Relaxed structures: InGa4As5

In InGa4As5, one As atom in 15 (site 2 of 3) was replaced by S or Te. All runs used one cell of 30 atoms, in which the atoms and the lattice relaxed.

S substituting for As (site 2 of 3) in InGa4As5 (I-4m2), 1 in 15, relaxed in r2SCAN:
30
Lattice="4.0743 4.0744 0 8.1477 -4.0734 0 -2.0372 -2.0372 -14.443" pbc="T T T"
In -2.029 -2.035 -14.433
In 2.029 -2.039 -14.433
As 6.11 -4.066 -12.814
As 2.037 0 -12.807
As 6.112 -0.007 -12.814
Ga 4.074 -4.074 -11.425
Ga 8.144 -4.07 -11.42
Ga 4.078 -0.003 -11.42
As 0 -2.037 -10.016
As 4.078 -2.04 -10.015
As 8.143 -2.033 -10.015
Ga 2.041 -2.034 -8.626
Ga 6.111 -2.037 -8.61
Ga 2.033 2.034 -8.626
As 6.108 -4.089 -7.212
As 2.037 0 -7.203
As 6.114 0.016 -7.212
Ga 8.143 -4.06 -5.829
Ga 4.079 -0.013 -5.829
Ga 8.148 0.001 -5.824
As 4.071 -2.033 -4.423
As 8.151 -2.04 -4.423
S 4.074 2.037 -4.432
Ga 6.111 -2.037 -3.016
Ga 10.172 -2.032 -3.017
Ga 6.124 2.033 -3.017
As 2.037 0 -1.654
As 6.091 0 -1.643
As 10.205 0.001 -1.643
In 8.148 0.001 -0.016

S substituting for As (site 2 of 3) in InGa4As5 (I-4m2), 1 in 15, relaxed in PBEsol (doubtful: it relaxed to a cell whose proportions differ from the given one's by over 8%):
30
Lattice="4.0664 4.0662 0 8.1314 -4.0649 0 -2.0332 -2.0331 -14.4133" pbc="T T T"
In -2.024 -2.029 -14.402
In 2.024 -2.037 -14.402
As 6.098 -4.056 -12.791
As 2.033 0 -12.784
As 6.1 -0.009 -12.791
Ga 4.065 -4.065 -11.405
Ga 8.127 -4.061 -11.399
Ga 4.07 -0.003 -11.399
As 0 -2.033 -9.997
As 4.072 -2.037 -9.997
As 8.126 -2.028 -9.997
Ga 2.039 -2.028 -8.61
Ga 6.099 -2.032 -8.591
Ga 10.159 -2.036 -8.61
As 6.096 -4.082 -7.198
As 2.033 0 -7.188
As 6.101 0.018 -7.198
Ga 8.126 -4.058 -5.812
Ga 4.071 -0.007 -5.812
Ga 8.132 0.001 -5.814
As 4.063 -2.029 -4.412
As 8.135 -2.036 -4.412
S 4.066 2.033 -4.419
Ga 6.099 -2.032 -3.006
Ga 10.158 -2.027 -3.012
Ga 6.105 2.029 -3.012
As 2.033 0 -1.647
As 6.077 0.001 -1.635
As 10.187 0.001 -1.635
In 8.132 0.001 -0.019

Te substituting for As (site 2 of 3) in InGa4As5 (I-4m2), 1 in 15, relaxed in r2SCAN:
30
Lattice="4.1023 4.1117 0 8.2041 -4.1112 0 -2.0512 -2.0558 -14.5569" pbc="T T T"
In 6.153 -2.055 -14.508
In 10.24 -2.067 -14.509
In 2.067 -2.044 -14.509
As 6.155 -4.115 -12.897
As 2.051 0 -12.889
As 6.152 0.004 -12.897
Ga 4.102 -4.111 -11.513
Ga 8.203 -4.11 -11.512
Ga 4.103 -0.001 -11.512
As 0 -2.056 -10.124
As 4.097 -2.054 -10.116
As 8.209 -2.057 -10.116
Ga 2.04 -2.068 -8.734
Ga 6.153 -2.055 -8.736
Ga 2.063 2.068 -8.734
As 6.128 -4.102 -7.323
As 2.051 0 -7.348
As 6.179 -0.009 -7.323
Ga 8.198 -3.947 -6.007
Ga 4.108 -0.164 -6.007
Ga 8.204 0 -5.883
As 4.127 -2.081 -4.463
As 8.179 -2.03 -4.463
Te 4.102 2.056 -4.455
Ga 6.153 -2.055 -3.036
Ga 10.081 -2.046 -2.893
Ga 6.328 2.047 -2.893
As 2.051 0 -1.575
As 6.162 -0.033 -1.605
As 10.246 0.034 -1.605

Te substituting for As (site 2 of 3) in InGa4As5 (I-4m2), 1 in 15, relaxed in PBEsol (doubtful: it relaxed to a cell whose proportions differ from the given one's by over 8%):
30
Lattice="4.0943 4.1022 0 8.1854 -4.0991 0 -2.0471 -2.0511 -14.5202" pbc="T T T"
In 10.217 -2.059 -14.473
In 2.061 -2.039 -14.473
In 6.139 -2.049 -14.474
As 6.14 -4.103 -12.867
As 2.047 0.001 -12.858
As 6.138 0.005 -12.867
Ga 4.092 -4.1 -11.486
Ga 8.184 -4.098 -11.485
Ga 4.095 0 -11.485
As -0.001 -2.051 -10.1
As 4.088 -2.048 -10.092
As 8.19 -2.05 -10.092
Ga 2.035 -2.062 -8.713
Ga 6.139 -2.049 -8.714
Ga 10.243 -2.036 -8.713
As 6.112 -4.091 -7.305
As 2.047 0.001 -7.331
As 6.167 -0.007 -7.305
Ga 8.179 -3.938 -5.989
Ga 4.099 -0.16 -5.989
Ga 8.186 0.002 -5.866
As 4.117 -2.075 -4.45
As 8.162 -2.023 -4.45
Te 4.094 2.052 -4.442
Ga 6.139 -2.049 -3.028
Ga 10.063 -2.038 -2.887
Ga 6.31 2.043 -2.887
As 2.047 0.001 -1.568
As 6.148 -0.033 -1.598
As 10.225 0.037 -1.598
